EuPd4C4 (P42/nmc)

The starting structure is that of TbCo4B4 (P42/nmc), with Tb replaced by Eu, Co replaced by Pd, and B replaced by C.

Method
VASP relaxed the atoms and the lattice in PBE+U, with PBE PAW potentials (C, Pd, Eu), a 520 eV cutoff, Gaussian smearing of 0.1 eV, U = 6 eV on Eu f and 5×5×3 k-points along the computed cell's own vectors. The spins are collinear and spin–orbit coupling is left out, so no moment has an orbital part. An atom's moment is the part within a sphere round it, so the atoms' moments needn't add up to the cell's. In a test, a search of spin orders like the one below ended with antiparallel spins for three in four known antiferromagnets, and with parallel ones for seven in eight ferromagnets.

Computing times, on virtual CPUs of a shared server
Method | k-points | Work | Runs | Total CPU time
PBE+U (VASP) | 5×5×3 | 1 cell of 18 atoms, relaxed | 5 | 4.4 h
A total includes any relaxation, mostly from another method's geometry, and further runs for band edges, spin states, other properties or references, whose cells and meshes can differ.

A machine-learned potential finds that the relaxed structure, once disturbed, distorts and gains about 173 meV per atom or more. The PBE+U formation energy is against the pure elements, each relaxed by the same method, and has no fitted corrections. In a test on known compounds, such values lay typically 0.05 eV per atom from measured enthalpies, and over 0.18 in one case of ten.

Results
Net spin moment of the 18-atom cell: PBE+U gives 12.62 μB
Formation energy: PBE+U gives 0.488 eV/atom
Volume: PBE+U gives 12.92 Å³ per atom

In PBE+U the state given has parallel spins, and no gap or one of under 0.1 eV. Its spins started with sizes of 7 μB on Eu. The crystal was first relaxed from a start with parallel spins, and one other pattern of signs was then tried at that geometry. The first state is the one given. The other had antiparallel spins that cancel, and lay 8 meV per atom of Eu above it. So small a difference leaves the true order open. The relaxation kept the symmetry of the atoms and their starting spins. Any distortions of under 0.02 Å were then averaged out.

As the formation energy is positive, the crystal is unstable against its elements in this method.

Structure
The crystal is tetragonal, P42/nmc (No. 137, origin choice 1), with a = 5.425 Å, c = 7.904 Å. These and the sites are of the conventional cell, and the computed one has 18 atoms.

Element | Site | Position | Spin moment in PBE+U (μB)
C | 8g | 0.3758, 0, 0.3605 | −0.04
Pd | 8g | 0, 0.2473, 0.3604 | −0.12
Eu | 2a | 0, 0, 0 | 6.68